Relaxed structures: Pd3Te2

The amount of Pt in Pd3Te2 was varied, by putting it in place of one Pd atom (9-fold site) in cells of 30, 20 and 10 atoms. In each cell the atoms and the lattice relaxed.

Pd3Te2 (Cmcm), relaxed in HSE06:
{"group": "Cmcm", "cell": {"a": 3.846, "b": 12.699, "c": 7.982}, "sites": [["Pd", "4c", 0, 0.4663, 0.75], ["Pd", "8f", 0, 0.3359, 0.0677], ["Te", "4a", 0, 0, 0], ["Te", "4c", 0, 0.259, 0.75]]}

Pt substituting for Pd (9-fold site) in Pd3Te2 (Cmcm), 5.56% Pt, relaxed in r2SCAN:
{"group": "Amm2", "cell": {"a": 7.954, "b": 11.703, "c": 12.791}, "sites": [["Pd", "2b", 0.5, 0, 0.8671], ["Pd", "4c", 0.1818, 0, 0.996], ["Pd", "4c", 0.3198, 0, 0.6693], ["Pd", "4d", 0, 0.1647, 0.2994], ["Pd", "4e", 0.5, 0.1633, 0.3678], ["Pd", "8f", 0.1813, 0.1681, 0.4955], ["Pd", "8f", 0.3184, 0.1673, 0.1715], ["Pt", "2a", 0, 0, 0.8001], ["Te", "2a", 0, 0, 0.592], ["Te", "2b", 0.5, 0, 0.0758], ["Te", "4c", 0.2488, 0, 0.3336], ["Te", "4d", 0, 0.1665, 0.0922], ["Te", "4e", 0.5, 0.1669, 0.5746], ["Te", "8f", 0.2476, 0.165, 0.8329]]}

Pt substituting for Pd (9-fold site) in Pd3Te2 (Cmcm), 5.56% Pt, relaxed in PBEsol:
{"group": "Amm2", "cell": {"a": 7.895, "b": 11.642, "c": 12.536}, "sites": [["Pd", "2b", 0.5, 0, 0.8656], ["Pd", "4c", 0.1841, 0, 0.9971], ["Pd", "4c", 0.3171, 0, 0.6683], ["Pd", "4d", 0, 0.165, 0.3009], ["Pd", "4e", 0.5, 0.1641, 0.3663], ["Pd", "8f", 0.1838, 0.1682, 0.4971], ["Pd", "8f", 0.316, 0.1668, 0.1699], ["Pt", "2a", 0, 0, 0.801], ["Te", "2a", 0, 0, 0.5906], ["Te", "2b", 0.5, 0, 0.0759], ["Te", "4c", 0.2494, 0, 0.3337], ["Te", "4d", 0, 0.1663, 0.0916], ["Te", "4e", 0.5, 0.167, 0.5755], ["Te", "8f", 0.2487, 0.166, 0.8329]]}

Pt substituting for Pd (9-fold site) in Pd3Te2 (Cmcm), 5.56% Pt, relaxed in HSE06:
{"group": "Amm2", "cell": {"a": 7.971, "b": 11.559, "c": 12.714}, "sites": [["Pd", "2b", 0.5, 0, 0.8673], ["Pd", "4c", 0.1824, 0, 0.9979], ["Pd", "4c", 0.3195, 0, 0.6674], ["Pd", "4d", 0, 0.1644, 0.2994], ["Pd", "4e", 0.5, 0.162, 0.3681], ["Pd", "8f", 0.1819, 0.1686, 0.497], ["Pd", "8f", 0.3176, 0.1676, 0.1699], ["Pt", "2a", 0, 0, 0.8006], ["Te", "2a", 0, 0, 0.592], ["Te", "2b", 0.5, 0, 0.076], ["Te", "4c", 0.2482, 0, 0.3333], ["Te", "4d", 0, 0.1664, 0.0927], ["Te", "4e", 0.5, 0.1668, 0.5741], ["Te", "8f", 0.2466, 0.164, 0.8327]]}

Pt substituting for Pd (9-fold site) in Pd3Te2 (Cmcm), 8.33% Pt, relaxed in r2SCAN:
20
Lattice="-1.9502 6.3848 0 7.7973 -0.0011 0 -3.8986 0.0005 -7.9716" pbc="T T T"
Te -5.834 6.379 -7.953
Te -1.968 6.379 -7.95
Pd -1.957 2.097 -7.428
Pd 1.947 2.06 -7.422
Te -3.909 3.336 -5.979
Te 0.004 3.292 -5.979
Pd 0.004 5.938 -5.979
Pt -3.908 5.989 -5.979
Pd -1.957 2.097 -4.53
Pd 1.947 2.06 -4.536
Te -1.968 6.379 -4.007
Te 1.964 6.378 -4.004
Pd -0.001 4.31 -3.462
Pd 3.91 4.294 -3.409
Pd 1.951 0.433 -1.995
Pd 5.849 0.432 -1.991
Te 1.953 3.079 -1.999
Te 5.851 3.078 -1.986
Pd 0.011 4.295 -0.577
Pd 3.897 4.309 -0.523

Pt substituting for Pd (9-fold site) in Pd3Te2 (Cmcm), 8.33% Pt, relaxed in PBEsol:
20
Lattice="-1.9421 6.2475 0 7.7583 -0.0031 0 -3.8791 0.0016 -7.9235" pbc="T T T"
Te -5.815 6.245 -7.913
Te -1.951 6.244 -7.912
Pd 1.938 2.045 -7.402
Pd -1.943 2.074 -7.401
Te -3.887 3.248 -5.943
Te 0.006 3.217 -5.943
Pd 0 5.837 -5.943
Pt -3.89 5.878 -5.943
Pd 1.938 2.045 -4.483
Pd -1.943 2.074 -4.484
Te -1.951 6.244 -3.974
Te 1.943 6.242 -3.972
Pd 0 4.192 -3.455
Pd 3.883 4.175 -3.419
Pd 1.939 0.397 -1.978
Pd 5.818 0.395 -1.983
Te 1.94 3.019 -1.983
Te 5.819 3.017 -1.979
Pd 0.004 4.176 -0.542
Pd 3.879 4.19 -0.507

Pt substituting for Pd (9-fold site) in Pd3Te2 (Cmcm), 8.33% Pt, relaxed in HSE06:
20
Lattice="-1.9279 6.3389 0 7.7008 -0.0033 0 -3.8504 0.0017 -7.9956" pbc="T T T"
Te -5.757 6.328 -7.969
Te -1.953 6.334 -7.962
Pd -1.932 2.107 -7.455
Pd 1.923 2.07 -7.451
Te -3.862 3.317 -5.997
Te 0.006 3.271 -5.997
Pd 0.001 5.898 -5.997
Pt -3.865 5.954 -5.997
Pd -1.932 2.107 -4.538
Pd 1.923 2.07 -4.542
Te -1.953 6.334 -4.032
Te 1.944 6.325 -4.024
Pd -0.001 4.251 -3.482
Pd 3.86 4.236 -3.423
Pd 1.925 0.431 -2.001
Pd 5.776 0.429 -1.996
Te 1.927 3.052 -2.003
Te 5.778 3.051 -1.995
Pd 0.01 4.238 -0.575
Pd 3.849 4.249 -0.516

Pt substituting for Pd (9-fold site) in Pd3Te2 (Cmcm), 16.7% Pt, relaxed in r2SCAN:
10
Lattice="3.9057 0 0 1.9528 6.3589 0 0 0 7.9921" pbc="T T T"
Te 1.953 6.348 0.044
Pd 1.953 2.088 0.549
Te 3.906 3.319 1.998
Pt 3.906 5.962 1.998
Pd 1.953 2.088 3.448
Te 1.953 6.348 3.953
Pd 3.906 4.266 4.551
Pd 1.953 0.416 5.994
Te 1.953 3.054 5.994
Pd 3.906 4.266 7.437

Pt substituting for Pd (9-fold site) in Pd3Te2 (Cmcm), 16.7% Pt, relaxed in PBEsol:
10
Lattice="3.8863 0 0 1.9431 6.2412 0 0 0 7.9298" pbc="T T T"
Te 1.943 6.233 0.027
Pd 1.943 2.062 0.525
Te 3.886 3.238 1.982
Pt 3.886 5.863 1.982
Pd 1.943 2.062 3.439
Te 1.943 6.233 3.937
Pd 3.886 4.175 4.497
Pd 1.943 0.393 5.947
Te 1.943 3.011 5.947
Pd 3.886 4.175 7.398

Pt substituting for Pd (9-fold site) in Pd3Te2 (Cmcm), 16.7% Pt, relaxed in HSE06:
10
Lattice="3.861 0 0 1.9305 6.3269 0 0 0 7.9997" pbc="T T T"
Te 1.93 6.313 0.058
Pd 1.93 2.092 0.545
Te 3.861 3.301 2
Pt 3.861 5.93 2
Pd 1.93 2.092 3.455
Te 1.93 6.313 3.942
Pd 3.861 4.227 4.55
Pd 1.93 0.424 6
Te 1.93 3.041 6
Pd 3.861 4.227 7.45
